Crystal record: BaPbZr2O6 (I-42m)

This crystal was modelled from BaSrZr2O6 (I-42m; itself made from BaZrO3 by substitution) by replacing Sr by Pb.

Structure relaxed by PBE in the program Quantum ESPRESSO. Also run on that structure: the hybrid HSE06@PBE (GPAW). Relaxed separately: the machine-learned potential MACE-MPA-0.

Computing times, on virtual CPUs of a shared server
Method | k-points | One run
PBE (Quantum ESPRESSO) | 6×6×6 | 2.5 min on 8 CPUs
HSE06@PBE (GPAW) | 3×3×3 | not given
MACE-MPA-0 | n/a | under 1 s on 1 CPU
One run is the wall time to compute the 10-atom cell from scratch, at fixed geometry with those k-points, plus any analysis of its bands, orbitals and charges, which differs between methods.

A machine-learned potential finds that this structure, once disturbed, distorts and gains at least 6 meV per atom. The HSE06@PBE k-mesh misses a band edge, which was reached by a step of 0.65 eV along the PBE bands. Spin-orbit coupling is left out of the properties listed below, though the crystal holds Pb.

Band gap (eV): PBE gives 3.31, HSE06@PBE gives 4.69
Formation energy (eV/atom): PBE gives −2.873, MACE-MPA-0 gives −2.978
Volume per atom (Å³): PBE gives 14.78, MACE-MPA-0 gives 15.00

In PBE the gap is indirect; the valence edge is mainly O p; the conduction edge is mainly Pb p. mBJ in the program VASP has no result, as it failed a test of convergence.

A sample of this composition has been made, with a cell that fits Pm-3m (Pokharel et al., 2018).

At 0 K, MACE-MPA-0 finds it unstable, with imaginary vibration at the zone centre (down to 68i cm⁻¹).

data_BaPbZr2O6
_symmetry_space_group_name_H-M 'I-42m'
_symmetry_Int_Tables_number 121
_cell_length_a 5.911
_cell_length_b 5.911
_cell_length_c 8.46
_cell_angle_alpha 90
_cell_angle_beta 90
_cell_angle_gamma 90
loop_
_atom_site_label
_atom_site_fract_x
_atom_site_fract_y
_atom_site_fract_z
O1 0 0.5 0
O2 0.2894 0.2894 0.2414
Pb1 0 0 0.5
Zr1 0 0.5 0.25
Ba1 0 0 0